Relaxed structures: Ga

A uniaxial stress strained pure Ga along [100]. Positive strain is tensile. The atoms and the rest of the lattice relaxed, so that the only stress is the imposed one.

Ga (Cmce), relaxed in revPBE+D3(BJ) (GPAW):
{"group": "Cmce", "cell": {"a": 4.511, "b": 7.639, "c": 4.497}, "sites": [["Ga", "8f", 0, 0.1553, 0.9174]]}

Ga (Cmce), -1% uniaxial strain along [100], relaxed in PBEsol (our DFT code) (doubtful: the k-mesh, or the interpolation on it, may be too coarse):
{"group": "Cmce", "cell": {"a": 4.482, "b": 7.585, "c": 4.481}, "sites": [["Ga", "8f", 0, 0.1557, 0.9164]]}

Ga (Cmce), -1% uniaxial strain along [100], relaxed in revPBE+D3(BJ) (GPAW):
{"group": "Cmce", "cell": {"a": 4.466, "b": 7.648, "c": 4.524}, "sites": [["Ga", "8f", 0, 0.1552, 0.9185]]}

Ga (Cmce), -1% uniaxial strain along [100], relaxed in r2SCAN (our DFT code):
{"group": "Cmce", "cell": {"a": 4.391, "b": 7.612, "c": 4.569}, "sites": [["Ga", "8f", 0, 0.1555, 0.0832]]}

Ga (Cmce), -1% uniaxial strain along [100], relaxed in PBE (SIESTA):
{"group": "Cmce", "cell": {"a": 4.638, "b": 7.777, "c": 4.56}, "sites": [["Ga", "8f", 0, 0.1563, 0.9174]]}

Ga (Cmce), -0.5% uniaxial strain along [100], relaxed in PBEsol (our DFT code) (doubtful: the k-mesh, or the interpolation on it, may be too coarse):
{"group": "Cmce", "cell": {"a": 4.505, "b": 7.583, "c": 4.463}, "sites": [["Ga", "8f", 0, 0.1558, 0.9161]]}

Ga (Cmce), -0.5% uniaxial strain along [100], relaxed in revPBE+D3(BJ) (GPAW):
{"group": "Cmce", "cell": {"a": 4.488, "b": 7.643, "c": 4.511}, "sites": [["Ga", "8f", 0, 0.1552, 0.9179]]}

Ga (Cmce), -0.5% uniaxial strain along [100], relaxed in r2SCAN (our DFT code):
{"group": "Cmce", "cell": {"a": 4.413, "b": 7.605, "c": 4.562}, "sites": [["Ga", "8f", 0, 0.1556, 0.9163]]}

Ga (Cmce), -0.5% uniaxial strain along [100], relaxed in PBE (SIESTA):
{"group": "Cmce", "cell": {"a": 4.662, "b": 7.765, "c": 4.552}, "sites": [["Ga", "8f", 0, 0.1563, 0.9159]]}

Ga (Cmce), +0.5% uniaxial strain along [100], relaxed in PBEsol (our DFT code) (doubtful: the k-mesh, or the interpolation on it, may be too coarse):
{"group": "Cmce", "cell": {"a": 4.55, "b": 7.573, "c": 4.442}, "sites": [["Ga", "8f", 0, 0.1561, 0.9152]]}

Ga (Cmce), +0.5% uniaxial strain along [100], relaxed in revPBE+D3(BJ) (GPAW):
{"group": "Cmce", "cell": {"a": 4.533, "b": 7.635, "c": 4.484}, "sites": [["Ga", "8f", 0, 0.1554, 0.9169]]}

Ga (Cmce), +0.5% uniaxial strain along [100], relaxed in r2SCAN (our DFT code):
{"group": "Cmce", "cell": {"a": 4.457, "b": 7.591, "c": 4.543}, "sites": [["Ga", "8f", 0, 0.1558, 0.9153]]}

Ga (Cmce), +0.5% uniaxial strain along [100], relaxed in PBE (SIESTA):
{"group": "Cmce", "cell": {"a": 4.709, "b": 7.743, "c": 4.544}, "sites": [["Ga", "8f", 0, 0.1566, 0.9143]]}

Ga (Cmce), +1% uniaxial strain along [100], relaxed in PBEsol (our DFT code) (doubtful: the k-mesh, or the interpolation on it, may be too coarse):
{"group": "Cmce", "cell": {"a": 4.573, "b": 7.566, "c": 4.434}, "sites": [["Ga", "8f", 0, 0.1562, 0.9145]]}

Ga (Cmce), +1% uniaxial strain along [100], relaxed in revPBE+D3(BJ) (GPAW):
{"group": "Cmce", "cell": {"a": 4.556, "b": 7.63, "c": 4.474}, "sites": [["Ga", "8f", 0, 0.1555, 0.9163]]}

Ga (Cmce), +1% uniaxial strain along [100], relaxed in r2SCAN (our DFT code):
{"group": "Cmce", "cell": {"a": 4.479, "b": 7.584, "c": 4.528}, "sites": [["Ga", "8f", 0, 0.1558, 0.9148]]}

Ga (Cmce), +1% uniaxial strain along [100], relaxed in PBE (SIESTA):
{"group": "Cmce", "cell": {"a": 4.732, "b": 7.737, "c": 4.538}, "sites": [["Ga", "8f", 0, 0.1568, 0.9141]]}

Ga (Cmce), +1% uniaxial strain along [100], other dimensions held, relaxed in PBEsol (our DFT code) (doubtful: the k-mesh, or the interpolation on it, may be too coarse):
{"group": "Cmce", "cell": {"a": 4.573, "b": 7.579, "c": 4.451}, "sites": [["Ga", "8f", 0, 0.1563, 0.9148]]}

Ga (Cmce), +1% uniaxial strain along [100], other dimensions held, relaxed in revPBE+D3(BJ) (GPAW):
{"group": "Cmce", "cell": {"a": 4.556, "b": 7.639, "c": 4.496}, "sites": [["Ga", "8f", 0, 0.1556, 0.9164]]}

Ga (Cmce), +1% uniaxial strain along [100], other dimensions held, relaxed in r2SCAN (our DFT code):
{"group": "Cmce", "cell": {"a": 4.479, "b": 7.598, "c": 4.554}, "sites": [["Ga", "8f", 0, 0.1559, 0.9151]]}

Ga (Cmce), +1% uniaxial strain along [100], other dimensions held, relaxed in PBE (SIESTA):
{"group": "Cmce", "cell": {"a": 4.732, "b": 7.753, "c": 4.546}, "sites": [["Ga", "8f", 0, 0.1567, 0.9143]]}
